Relaxed structures: BN

Biaxial strain was applied to BN in the (0001) plane. Positive strain is tensile. The atoms and the rest of the lattice relaxed, so that the only stress is the imposed one.

BN (P63/mmc), -2.4% biaxial strain in the (0001) plane, relaxed in rVV10 (Quantum ESPRESSO):
{"group": "P6_3/mmc", "cell": {"a": 2.459, "c": 6.628}, "sites": [["B", "2b", 0, 0, 0.25], ["N", "2d", "1/3", "2/3", 0.75]]}

BN (P63/mmc), -1.2% biaxial strain in the (0001) plane, relaxed in rVV10 (Quantum ESPRESSO):
{"group": "P6_3/mmc", "cell": {"a": 2.489, "c": 6.642}, "sites": [["B", "2b", 0, 0, 0.25], ["N", "2d", "1/3", "2/3", 0.75]]}

BN (P63/mmc), +1.2% biaxial strain in the (0001) plane, relaxed in rVV10 (Quantum ESPRESSO):
{"group": "P6_3/mmc", "cell": {"a": 2.549, "c": 6.667}, "sites": [["B", "2b", 0, 0, 0.25], ["N", "2d", "1/3", "2/3", 0.75]]}

BN (P63/mmc), +2.4% biaxial strain in the (0001) plane, relaxed in rVV10 (Quantum ESPRESSO):
{"group": "P6_3/mmc", "cell": {"a": 2.58, "c": 6.682}, "sites": [["B", "2b", 0, 0, 0.25], ["N", "2d", "1/3", "2/3", 0.75]]}

BN (P63/mmc), +2.4% biaxial strain in the (0001) plane, other dimensions held, relaxed in rVV10 (Quantum ESPRESSO):
{"group": "P6_3/mmc", "cell": {"a": 2.58, "c": 6.655}, "sites": [["B", "2b", 0, 0, 0.25], ["N", "2d", "1/3", "2/3", 0.75]]}
